Relaxed structures: Zr

Films of Zr with (111) faces were cut to different thicknesses. Each has the bulk's composition, and bare surfaces. The in-plane lattice was held at the bulk's, and all atoms relaxed.

The (111) surface of Zr (Fm-3m), 5.1 Å film, relaxed in PBEsol (Quantum ESPRESSO):
2
Lattice="3.1566 0 0 -1.5783 2.7337 0 0 0 15.5741" pbc="T T F"
Zr 0 1.822 6.624
Zr 1.578 0.911 8.95

The (111) surface of Zr (Fm-3m), 5.1 Å film, relaxed in PBE (GPAW):
2
Lattice="3.1995 0 0 -1.5998 2.7709 0 0 0 15.5741" pbc="T T F"
Zr 0 1.847 6.617
Zr 1.6 0.924 8.957

The (111) surface of Zr (Fm-3m), 5.1 Å film, relaxed in r2SCAN (GPAW):
2
Lattice="3.2044 0 0 -1.6022 2.7751 0 0 0 15.5741" pbc="T T F"
Zr 0 1.85 6.618
Zr 1.602 0.925 8.956

The (111) surface of Zr (Fm-3m), 7.7 Å film, relaxed in PBEsol (Quantum ESPRESSO):
3
Lattice="3.1566 0 0 -1.5783 2.7337 0 0 0 18.1482" pbc="T T F"
Zr 0 1.822 6.609
Zr 1.578 0.911 9.074
Zr 0 0 11.539

The (111) surface of Zr (Fm-3m), 7.7 Å film, relaxed in PBE (GPAW):
3
Lattice="3.1995 0 0 -1.5998 2.7709 0 0 0 18.1482" pbc="T T F"
Zr 0 1.847 6.582
Zr 1.6 0.924 9.074
Zr 0 0 11.566

The (111) surface of Zr (Fm-3m), 7.7 Å film, relaxed in r2SCAN (GPAW):
3
Lattice="3.2044 0 0 -1.6022 2.7751 0 0 0 18.1482" pbc="T T F"
Zr 0 1.85 6.575
Zr 1.602 0.925 9.074
Zr 0 0 11.573

The (111) surface of Zr (Fm-3m), 10.3 Å film, relaxed in PBEsol (Quantum ESPRESSO):
4
Lattice="3.1566 0 0 -1.5783 2.7337 0 0 0 20.7224" pbc="T T F"
Zr 0 1.822 6.614
Zr 1.578 0.911 9.054
Zr 0 0 11.669
Zr 0 1.822 14.109

The (111) surface of Zr (Fm-3m), 10.3 Å film, relaxed in PBE (GPAW):
4
Lattice="3.1995 0 0 -1.5998 2.7709 0 0 0 20.7224" pbc="T T F"
Zr 0 1.847 6.564
Zr 1.6 0.924 9.03
Zr 0 0 11.693
Zr 0 1.847 14.158

The (111) surface of Zr (Fm-3m), 10.3 Å film, relaxed in r2SCAN (GPAW):
4
Lattice="3.2044 0 0 -1.6022 2.7751 0 0 0 20.7224" pbc="T T F"
Zr 0 1.85 6.551
Zr 1.602 0.925 9.017
Zr 0 0 11.706
Zr 0 1.85 14.172

The (111) surface of Zr (Fm-3m), 12.9 Å film, relaxed in PBEsol (Quantum ESPRESSO):
5
Lattice="3.1566 0 0 -1.5783 2.7337 0 0 0 23.2965" pbc="T T F"
Zr 0 1.822 6.608
Zr 1.578 0.911 9.052
Zr 0 0 11.648
Zr 0 1.822 14.245
Zr 1.578 0.911 16.688

The (111) surface of Zr (Fm-3m), 12.9 Å film, relaxed in PBE (GPAW):
5
Lattice="3.1995 0 0 -1.5998 2.7709 0 0 0 23.2965" pbc="T T F"
Zr 0 1.847 6.542
Zr 1.6 0.924 9.01
Zr 0 0 11.648
Zr 0 1.847 14.287
Zr 1.6 0.924 16.755

The (111) surface of Zr (Fm-3m), 12.9 Å film, relaxed in r2SCAN (GPAW):
5
Lattice="3.2044 0 0 -1.6022 2.7751 0 0 0 23.2965" pbc="T T F"
Zr 0 1.85 6.525
Zr 1.602 0.925 8.994
Zr 0 0 11.648
Zr 0 1.85 14.303
Zr 1.602 0.925 16.772
